Magnetic moments of Gd3Pt4Ge4 (I-43m)

The starting structure is that of Eu3Ir4Ge4 (I-43m), with Eu replaced by Gd, and Ir replaced by Pt.

Method
VASP relaxed the atoms and the lattice in PBE+U, with PBE PAW potentials (Ge_d, Gd, Pt), a 520 eV cutoff, Gaussian smearing of 0.1 eV, U = 6 eV on Gd f and 5×5×5 k-points along the computed cell's own vectors. The spins are collinear and spin–orbit coupling is left out, so no moment has an orbital part. An atom's moment is the part within a sphere round it, so the atoms' moments needn't add up to the cell's. In a test, a search of spin orders like the one below ended with antiparallel spins for three in four known antiferromagnets, and with parallel ones for seven in eight ferromagnets.

Computing times, on virtual CPUs of a shared Intel Xeon server
Method | k-points | Work | Runs | Total CPU time
PBE+U (VASP) | 5×5×5 | 1 cell of 11 atoms, relaxed | 6 | 32 h
A total includes any relaxation, mostly from another method's geometry, and further runs for band edges, spin states, other properties or references, whose cells and meshes can differ.

A machine-learned potential finds that the relaxed structure, once disturbed, distorts and gains about 45 meV per atom or more. The PBE+U formation energy is against the pure elements, each relaxed by the same method, and has no fitted corrections. In a test on known compounds, such values lay typically 0.05 eV per atom from measured enthalpies, and over 0.18 in one case of ten. It doesn't show whether the crystal is stable against other compounds.

Structure
The crystal is cubic (I-43m). Its 11-atom cell in POSCAR format:
Gd3Pt4Ge4
1.0
-3.8733 3.8733 3.8733
3.8733 -3.8733 3.8733
3.8733 3.8733 -3.8733
Ge Gd Pt
4 3 4
Direct
0 0.2869 0
0 0 0.2869
0.7131 0.7131 0.7131
0.2869 0 0
0.5 0.5 0
0.5 0 0.5
0 0.5 0.5
0 0.6416 0
0 0 0.6416
0.3584 0.3584 0.3584
0.6416 0 0

Spin moments in μB, in the same order of atoms:
PBE+U: −0.02 −0.02 −0.02 −0.02 6.97 6.97 6.97 −0.03 −0.03 −0.03 −0.03

Results
Property | Method and value
Net spin moment of the 11-atom cell | PBE+U gives 21.88 μB
Formation energy | PBE+U gives −0.783 eV/atom
Volume | PBE+U gives 21.13 Å³ per atom

In PBE+U the state given has parallel spins, and no gap or one of under 0.1 eV. Its spins started with sizes of 7 μB on Gd. The crystal was first relaxed from a start with parallel spins, and two other patterns of signs were then tried at that geometry. The first state is the one given. The nearest other had antiparallel spins that cancel, and lay 20 meV per atom of Gd above it. An order that wasn't tried may lie lower. The relaxation kept the symmetry of the atoms and their starting spins. Any distortions of under 0.02 Å were then averaged out.